Crystal record: B2NP (Pmc21)

This crystal was derived from Ga2NP (Pmc21; itself made from GaN by substitution) by replacing Ga by B.

Method
We optimised the atoms and lattice with plane-wave PBEsol in VASP, keeping the symmetry. We then ran the hybrid HSE03 (VASP) on the result. For comparison we relaxed it with the machine-learned potential PET-OMat-S.

Computing times, on virtual CPUs of a shared server
Method | k-points | One run
PBEsol (VASP) | 8×5×5 | 31 s on 1 CPU
HSE03 (VASP) | 5×3×3 | 2.4 min on 1 CPU
PET-OMat-S | n/a | under 1 s on 1 CPU
One run is the wall time to compute the 8-atom cell from scratch, at fixed geometry with those k-points, plus any analysis of its bands, orbitals and charges, which differs between methods.

The HSE03 k-mesh misses a band edge, which was reached by a step of 0.15 eV along the PBEsol bands. The formation energy's elemental references include orthorhombic P.

Structure
The crystal is orthorhombic (Pmc21). Its primitive cell in POSCAR format:
B2NP
1.0
2.869 0 0
0 5.0211 0
0 0 4.7649
N P B
2 2 4
Direct
0 0.3564 0.6265
0 0.6436 0.1265
0.5 0.1647 0.1256
0.5 0.8353 0.6256
0.5 0.2135 0.5293
0 0.3632 0.9686
0 0.6368 0.4686
0.5 0.7865 0.0293

Stability
At 0 K, PBEsol finds no imaginary vibration at the zone centre.

Properties
Property | Method and value
Band gap (eV) | PBEsol gives 0.71, HSE03 gives 1.47
Formation energy (eV/atom) | PBEsol gives −0.460, PET-OMat-S gives −0.395
Volume per atom (Å³) | PBEsol gives 8.58, PET-OMat-S gives 8.69
Bulk modulus (GPa) | PBEsol gives 236, PET-OMat-S gives 223

In PBEsol the gap is indirect; the valence edge is mainly P p and B p; the conduction edge is mainly B p and P p.